Crystal record: Ta2SiGe (P2/m)

Ta2SiGe was derived from Ti2SiGe (Pm; itself made from TiSi by substitution) by replacing Ti by Ta.

We optimised the atoms and lattice with plane-wave r2SCAN in our DFT code, keeping the symmetry. For comparison we relaxed it with the hybrid HSE06 (our DFT code).

Computing times, on virtual CPUs of a shared AMD EPYC server
Method | k-points | One run
r2SCAN (our DFT code) | 13×10×7 | 69 s on 1 CPU
r2SCAN+SOC (our DFT code) | 13×10×7 | 83 s on 2 CPUs
HSE06 (our DFT code) | 11×8×6 | 54 s on 4 CPUs
One run is the wall time to compute the 4-atom cell from scratch, at fixed geometry with those k-points, plus any analysis of its bands, orbitals and charges, which differs between methods.

A machine-learned potential finds that this structure, once disturbed, distorts and gains at least 81 meV per atom. The plasma energy is the unscreened one, from the bands' slopes on the Fermi surface, which was sampled on a fine grid of its own, and not on the k-mesh. It is not the plasmon's energy, which is shifted by transitions between bands. Among metals that have been measured, Drude fits to optical data mostly come within 10% of such values for simple and noble metals. They are up to about 40% lower for transition metals and their compounds, and lower still for strongly correlated ones. The mean over directions is a root mean square. Spin-orbit coupling can matter with Ta: in tests on metals with 5d elements, it lowered the plasma energy by 5% typically and 17% at most. The product ρλ of resistivity and mean free path follows from the Fermi surface alone, which was sampled on a fine grid of its own, and not on the k-mesh. It assumes one mean free path λ for all electrons, and gives neither ρ nor λ by itself. The smaller it is, the less resistivity a thin film's or wire's surfaces add. As a guide to real films it is rough: among metals that have been measured, fits to resistivity against thickness match it for some, and are larger for most, at times tenfold. The mean over directions is a harmonic one. Spin-orbit coupling can matter with Ta: in tests on W and Pt, it raised ρλ by 10 to 25%. HSE06 tends to make a metal's bands too wide and its moments too large, so a GGA is often nearer to measurement.

The crystal is monoclinic (P2/m). Its primitive cell in JSON:
{"lattice_angstrom": [[2.9704, 0.0, -0.1636], [0.0, 3.7848, 0.0], [-1.3183, 0.0, 5.8146]], "species": ["Si", "Ta", "Ta", "Ge"], "fractional": [[0.4492, 0.5, 0.2754], [0.9543, 0.0, 0.0337], [0.9442, 0.0, 0.5171], [0.4492, 0.5, 0.7754]]}

Property | Method and value
Formation energy (eV/atom) | r2SCAN gives −0.133, HSE06 gives −0.205
Volume per atom (Å³) | r2SCAN gives 16.14, HSE06 gives 16.13
Drude plasma energy (mean over directions), in eV | r2SCAN gives 7.02
Resistivity times mean free path, ρλ (mean over directions), in 10⁻¹⁶ Ω m² | r2SCAN gives 9.11

It has no band gap in r2SCAN, and the states at the Fermi level are mainly Ta d. It has none in HSE06 either. Local-orbital vdW-DF2 in the program SIESTA disagrees on the formation energy, giving 0.144 eV/atom. N12 in the program VASP disagrees on the formation energy, giving −0.331 eV/atom.

At 0 K, PBEsol in our DFT code finds it unstable, with imaginary vibration at the zone centre (down to 86i cm⁻¹).